Mn5B2Si (I4/mcm)

The starting structure is Materials Project mp-1189157.

Method
VASP relaxed the atoms and the lattice in PBE, with PBE PAW potentials (B, Si, Mn_pv), a 520 eV cutoff, Gaussian smearing of 0.1 eV and 7×7×7 k-points along the computed cell's own vectors. The spins are collinear and spin–orbit coupling is left out, so no moment has an orbital part. An atom's moment is the part within a sphere round it, so the atoms' moments needn't add up to the cell's. In a test, such moments on V to Ni lay typically 0.2 to 0.4 μB from measured ordered moments. In a test, a search of spin orders like the one below ended with antiparallel spins for three in four known antiferromagnets, and with parallel ones for seven in eight ferromagnets.

Computing times, on virtual CPUs of a shared server
Method | k-points | Work | Runs | Total CPU time
PBE (VASP) | 7×7×7 | 1 cell of 16 atoms, relaxed | 4 | 8.4 h
A total includes any relaxation, mostly from another method's geometry, and further runs for band edges, spin states, other properties or references, whose cells and meshes can differ.

The PBE formation energy is against the pure elements, each relaxed by the same method, and has no fitted corrections. In a test on known compounds, such values lay typically 0.05 eV per atom from measured enthalpies, and over 0.18 in one case of ten. It doesn't show whether the crystal is stable against other compounds.

Results
Property | Method and value
Net spin moment of the 16-atom cell | PBE gives 15.38 μB
Formation energy | PBE gives −0.406 eV/atom
Volume | PBE gives 9.93 Å³ per atom

In PBE the state given has parallel spins, and no gap or one of under 0.1 eV. Its spins started with sizes of 4 μB on Mn. The crystal was first relaxed from a start with parallel spins, and two other patterns of signs were then tried at that geometry. The first state is the one given. The nearest other had antiparallel spins that don't cancel, with a net moment of 5.99 μB for this cell, and lay 92 meV per atom of Mn above it. An order that wasn't tried may lie lower. The relaxation kept the symmetry of the atoms and their starting spins. Any distortions of under 0.02 Å were then averaged out.

Structure
The crystal is tetragonal, I4/mcm (No. 140), with a = 5.558 Å, c = 10.283 Å. These and the sites are of the conventional cell, and the computed one has 16 atoms.

Element | Site | Position | Spin moment in PBE (μB)
B | 8h | 0.1202, 0.3798, 0 | −0.12
Si | 4a | 0, 0, 1/4 | −0.09
Mn | 4c | 0, 0, 0 | 1.22
Mn | 16l | 0.3321, 0.1679, 0.1361 | 1.71

Experiment
The measured lattice constant a is 5.61 Å (quoted by McGuire et al., 2015; one of 2 reports), while PBE gives 5.558 Å. The measured lattice constant c is 10.44 Å (quoted by McGuire et al., 2015; one of 2 reports), while PBE gives 10.283 Å. The measured saturation moment per atom is 0.7662 μB at 5 K (Ojiyed et al., 2024; it includes the orbital moment), while PBE gives 0.96 μB.